Relaxed structures: BaPtIn5

In BaPtIn5, every Pt atom was replaced by Cu or Au. Each began in the structure of BaPtIn5, and the atoms and the lattice relaxed within its symmetry.

BaPtIn5 (P4/mmm), relaxed in AM05 (VASP):
{"group": "P4/mmm", "cell": {"a": 4.787, "c": 7.788}, "sites": [["Ba", "1a", 0, 0, 0], ["In", "1c", 0.5, 0.5, 0], ["In", "4i", 0, 0.5, 0.3081], ["Pt", "1b", 0, 0, 0.5]]}

BaPtIn5 (P4/mmm), relaxed in SG4 (VASP):
{"group": "P4/mmm", "cell": {"a": 4.775, "c": 7.768}, "sites": [["Ba", "1a", 0, 0, 0], ["In", "1c", 0.5, 0.5, 0], ["In", "4i", 0, 0.5, 0.3076], ["Pt", "1b", 0, 0, 0.5]]}

BaPtIn5 (P4/mmm), relaxed in HSE06 (our DFT code):
{"group": "P4/mmm", "cell": {"a": 4.84, "c": 7.858}, "sites": [["Ba", "1a", 0, 0, 0], ["In", "1c", 0.5, 0.5, 0], ["In", "4i", 0, 0.5, 0.3099], ["Pt", "1b", 0, 0, 0.5]]}

BaPtIn5 (P4/mmm), relaxed in WC (SIESTA):
{"group": "P4/mmm", "cell": {"a": 4.817, "c": 7.799}, "sites": [["Ba", "1a", 0, 0, 0], ["In", "1c", 0.5, 0.5, 0], ["In", "4i", 0, 0.5, 0.3075], ["Pt", "1b", 0, 0, 0.5]]}

BaCuIn5 (P4/mmm), unstable to distortion according to a learned potential, relaxed in AM05 (VASP):
{"group": "P4/mmm", "cell": {"a": 4.794, "c": 7.783}, "sites": [["Ba", "1a", 0, 0, 0], ["Cu", "1b", 0, 0, 0.5], ["In", "1c", 0.5, 0.5, 0], ["In", "4i", 0, 0.5, 0.3116]]}

BaCuIn5 (P4/mmm), unstable to distortion according to a learned potential, relaxed in r2SCAN (our DFT code):
{"group": "P4/mmm", "cell": {"a": 4.846, "c": 7.883}, "sites": [["Ba", "1a", 0, 0, 0], ["Cu", "1b", 0, 0, 0.5], ["In", "1c", 0.5, 0.5, 0], ["In", "4i", 0, 0.5, 0.3134]]}

BaCuIn5 (P4/mmm), unstable to distortion according to a learned potential, relaxed in HSE06 (our DFT code):
{"group": "P4/mmm", "cell": {"a": 4.858, "c": 7.935}, "sites": [["Ba", "1a", 0, 0, 0], ["Cu", "1b", 0, 0, 0.5], ["In", "1c", 0.5, 0.5, 0], ["In", "4i", 0, 0.5, 0.3125]]}

BaCuIn5 (P4/mmm), unstable to distortion according to a learned potential, relaxed in WC (SIESTA):
{"group": "P4/mmm", "cell": {"a": 4.8, "c": 7.843}, "sites": [["Ba", "1a", 0, 0, 0], ["Cu", "1b", 0, 0, 0.5], ["In", "1c", 0.5, 0.5, 0], ["In", "4i", 0, 0.5, 0.3114]]}

BaAuIn5 (P4/mmm), relaxed in AM05 (VASP):
{"group": "P4/mmm", "cell": {"a": 4.901, "c": 7.749}, "sites": [["Au", "1b", 0, 0, 0.5], ["Ba", "1a", 0, 0, 0], ["In", "1c", 0.5, 0.5, 0], ["In", "4i", 0, 0.5, 0.3029]]}

BaAuIn5 (P4/mmm), relaxed in SG4 (VASP):
{"group": "P4/mmm", "cell": {"a": 4.878, "c": 7.736}, "sites": [["Au", "1b", 0, 0, 0.5], ["Ba", "1a", 0, 0, 0], ["In", "1c", 0.5, 0.5, 0], ["In", "4i", 0, 0.5, 0.3025]]}

BaAuIn5 (P4/mmm), relaxed in r2SCAN (our DFT code):
{"group": "P4/mmm", "cell": {"a": 4.956, "c": 7.837}, "sites": [["Au", "1b", 0, 0, 0.5], ["Ba", "1a", 0, 0, 0], ["In", "1c", 0.5, 0.5, 0], ["In", "4i", 0, 0.5, 0.3047]]}

BaAuIn5 (P4/mmm), relaxed in HSE06 (our DFT code):
{"group": "P4/mmm", "cell": {"a": 4.962, "c": 7.835}, "sites": [["Au", "1b", 0, 0, 0.5], ["Ba", "1a", 0, 0, 0], ["In", "1c", 0.5, 0.5, 0], ["In", "4i", 0, 0.5, 0.3044]]}

BaAuIn5 (P4/mmm), relaxed in WC (SIESTA):
{"group": "P4/mmm", "cell": {"a": 4.915, "c": 7.812}, "sites": [["Au", "1b", 0, 0, 0.5], ["Ba", "1a", 0, 0, 0], ["In", "1c", 0.5, 0.5, 0], ["In", "4i", 0, 0.5, 0.3028]]}
